Relaxed structures: Si4GeSn3

In Si4GeSn3, every Si atom was replaced by V, Zr or Pb. Each began in the structure of Si4GeSn3, and the atoms and the lattice relaxed within its symmetry.

Si4GeSn3 (P2), relaxed in LDA (CP2K):
{"group": "P2", "cell": {"a": 5.784, "b": 5.817, "c": 5.79, "beta": 90.3}, "sites": [["Ge", "1a", 0, 0.0207, 0], ["Si", "1b", 0, 0.477, 0.5], ["Si", "1d", 0.5, 0.0222, 0.5], ["Si", "2e", 0.2416, 0.2429, 0.2631], ["Sn", "1c", 0.5, 0.4781, 0], ["Sn", "2e", 0.2432, 0.7581, 0.7382]]}

V4GeSn3 (P2/m), spin-polarized, unstable to distortion according to a learned potential, relaxed in PBEsol (VASP):
{"group": "P2/m", "cell": {"a": 5.199, "b": 4.261, "c": 7.105, "beta": 104.65}, "sites": [["Ge", "1a", 0, 0, 0], ["Sn", "1f", 0, 0.5, 0.5], ["Sn", "2m", 0.4723, 0, 0.7405], ["V", "1e", 0.5, 0.5, 0], ["V", "1h", 0.5, 0.5, 0.5], ["V", "2n", 0.1408, 0.5, 0.1657]]}

Pb4GeSn3 (P2), relaxed in PBEsol (VASP):
{"group": "P2", "cell": {"a": 6.583, "b": 6.622, "c": 6.66, "beta": 90.42}, "sites": [["Ge", "1a", 0, 0.005, 0], ["Pb", "1b", 0, 0.4913, 0.5], ["Pb", "1d", 0.5, 0.0076, 0.5], ["Pb", "2e", 0.2418, 0.7598, 0.7636], ["Sn", "1c", 0.5, 0.4927, 0], ["Sn", "2e", 0.2404, 0.2419, 0.2332]]}

Pb4GeSn3 (P2), relaxed in LDA (CP2K):
{"group": "P2", "cell": {"a": 6.435, "b": 6.45, "c": 6.465, "beta": 90.17}, "sites": [["Ge", "1a", 0, 0.0048, 0], ["Pb", "1b", 0, 0.4952, 0.5], ["Pb", "1d", 0.5, 0.004, 0.5], ["Pb", "2e", 0.2423, 0.7582, 0.7619], ["Sn", "1c", 0.5, 0.4946, 0], ["Sn", "2e", 0.242, 0.2425, 0.2378]]}
